Relaxed structures: Ti3Sn

In Ti3Sn, one Ti atom in 24 was replaced by Sc or Mn. All runs used one cell of 32 atoms, in which the atoms and the lattice relaxed.

Ti3Sn (Pm-3m), relaxed in r2SCAN+rVV10:
{"group": "Pm-3m", "cell": {"a": 4.142}, "sites": [["Sn", "1a", 0, 0, 0], ["Ti", "3c", 0, 0.5, 0.5]]}

Sc substituting for Ti in Ti3Sn (Pm-3m), 1 in 24, relaxed in r2SCAN:
{"group": "P4/mmm", "cell": {"a": 8.317, "c": 8.373}, "sites": [["Sc", "1a", 0, 0, 0], ["Sn", "4j", 0.2523, 0.2523, 0], ["Sn", "4k", 0.2508, 0.2508, 0.5], ["Ti", "1b", 0, 0, 0.5], ["Ti", "1c", 0.5, 0.5, 0], ["Ti", "1d", 0.5, 0.5, 0.5], ["Ti", "2e", 0, 0.5, 0.5], ["Ti", "2f", 0, 0.5, 0], ["Ti", "8s", 0, 0.2552, 0.2553], ["Ti", "8t", 0.2509, 0.5, 0.2522]]}

Sc substituting for Ti in Ti3Sn (Pm-3m), 1 in 24, relaxed in PBEsol:
{"group": "P4/mmm", "cell": {"a": 8.208, "c": 8.337}, "sites": [["Sc", "1a", 0, 0, 0], ["Sn", "4j", 0.2525, 0.2525, 0], ["Sn", "4k", 0.2505, 0.2505, 0.5], ["Ti", "1b", 0, 0, 0.5], ["Ti", "1c", 0.5, 0.5, 0], ["Ti", "1d", 0.5, 0.5, 0.5], ["Ti", "2e", 0, 0.5, 0.5], ["Ti", "2f", 0, 0.5, 0], ["Ti", "8s", 0, 0.2549, 0.2564], ["Ti", "8t", 0.251, 0.5, 0.2542]]}

Sc substituting for Ti in Ti3Sn (Pm-3m), 1 in 24, relaxed in r2SCAN+rVV10:
{"group": "P4/mmm", "cell": {"a": 8.293, "c": 8.344}, "sites": [["Sc", "1a", 0, 0, 0], ["Sn", "4j", 0.2523, 0.2523, 0], ["Sn", "4k", 0.2506, 0.2506, 0.5], ["Ti", "1b", 0, 0, 0.5], ["Ti", "1c", 0.5, 0.5, 0], ["Ti", "1d", 0.5, 0.5, 0.5], ["Ti", "2e", 0, 0.5, 0.5], ["Ti", "2f", 0, 0.5, 0], ["Ti", "8s", 0, 0.2552, 0.255], ["Ti", "8t", 0.251, 0.5, 0.2525]]}

Sc substituting for Ti in Ti3Sn (Pm-3m), 1 in 24, relaxed in HSE06:
{"group": "P4/mmm", "cell": {"a": 8.3, "c": 8.364}, "sites": [["Sc", "1a", 0, 0, 0], ["Sn", "4j", 0.2526, 0.2526, 0], ["Sn", "4k", 0.2506, 0.2506, 0.5], ["Ti", "1b", 0, 0, 0.5], ["Ti", "1c", 0.5, 0.5, 0], ["Ti", "1d", 0.5, 0.5, 0.5], ["Ti", "2e", 0, 0.5, 0.5], ["Ti", "2f", 0, 0.5, 0], ["Ti", "8s", 0, 0.2562, 0.2544], ["Ti", "8t", 0.2504, 0.5, 0.2519]]}

Mn substituting for Ti in Ti3Sn (Pm-3m), 1 in 24, spin-polarized, relaxed in r2SCAN (doubtful: the cells may be in different spin or electronic states, so their differences needn't come from the stated change):
{"group": "P4/mmm", "cell": {"a": 8.165, "c": 8.702}, "sites": [["Mn", "1a", 0, 0, 0], ["Sn", "4j", 0.2488, 0.2488, 0], ["Sn", "4k", 0.2505, 0.2505, 0.5], ["Ti", "1b", 0, 0, 0.5], ["Ti", "1c", 0.5, 0.5, 0], ["Ti", "1d", 0.5, 0.5, 0.5], ["Ti", "2e", 0, 0.5, 0.5], ["Ti", "2f", 0, 0.5, 0], ["Ti", "8s", 0, 0.2457, 0.2491], ["Ti", "8t", 0.2514, 0.5, 0.2473]]}

Mn substituting for Ti in Ti3Sn (Pm-3m), 1 in 24, spin-polarized, relaxed in PBEsol:
{"group": "P4/mmm", "cell": {"a": 8.181, "c": 8.258}, "sites": [["Mn", "1a", 0, 0, 0], ["Sn", "4j", 0.2457, 0.2457, 0], ["Sn", "4k", 0.2513, 0.2513, 0.5], ["Ti", "1b", 0, 0, 0.5], ["Ti", "1c", 0.5, 0.5, 0], ["Ti", "1d", 0.5, 0.5, 0.5], ["Ti", "2e", 0, 0.5, 0.5], ["Ti", "2f", 0, 0.5, 0], ["Ti", "8s", 0, 0.2467, 0.251], ["Ti", "8t", 0.2485, 0.5, 0.2451]]}

Mn substituting for Ti in Ti3Sn (Pm-3m), 1 in 24, spin-polarized, relaxed in r2SCAN+rVV10 (doubtful: the cells may be in different spin or electronic states, so their differences needn't come from the stated change):
{"group": "P4/mmm", "cell": {"a": 8.137, "c": 8.671}, "sites": [["Mn", "1a", 0, 0, 0], ["Sn", "4j", 0.2487, 0.2487, 0], ["Sn", "4k", 0.2505, 0.2505, 0.5], ["Ti", "1b", 0, 0, 0.5], ["Ti", "1c", 0.5, 0.5, 0], ["Ti", "1d", 0.5, 0.5, 0.5], ["Ti", "2e", 0, 0.5, 0.5], ["Ti", "2f", 0, 0.5, 0], ["Ti", "8s", 0, 0.2457, 0.2491], ["Ti", "8t", 0.2511, 0.5, 0.2475]]}

Mn substituting for Ti in Ti3Sn (Pm-3m), 1 in 24, spin-polarized, relaxed in HSE06 (doubtful: the cells may be in different spin or electronic states, so their differences needn't come from the stated change):
{"group": "P4/mmm", "cell": {"a": 8.172, "c": 8.734}, "sites": [["Mn", "1a", 0, 0, 0], ["Sn", "4j", 0.2506, 0.2506, 0], ["Sn", "4k", 0.2503, 0.2503, 0.5], ["Ti", "1b", 0, 0, 0.5], ["Ti", "1c", 0.5, 0.5, 0], ["Ti", "1d", 0.5, 0.5, 0.5], ["Ti", "2e", 0, 0.5, 0.5], ["Ti", "2f", 0, 0.5, 0], ["Ti", "8s", 0, 0.247, 0.2484], ["Ti", "8t", 0.2531, 0.5, 0.2489]]}
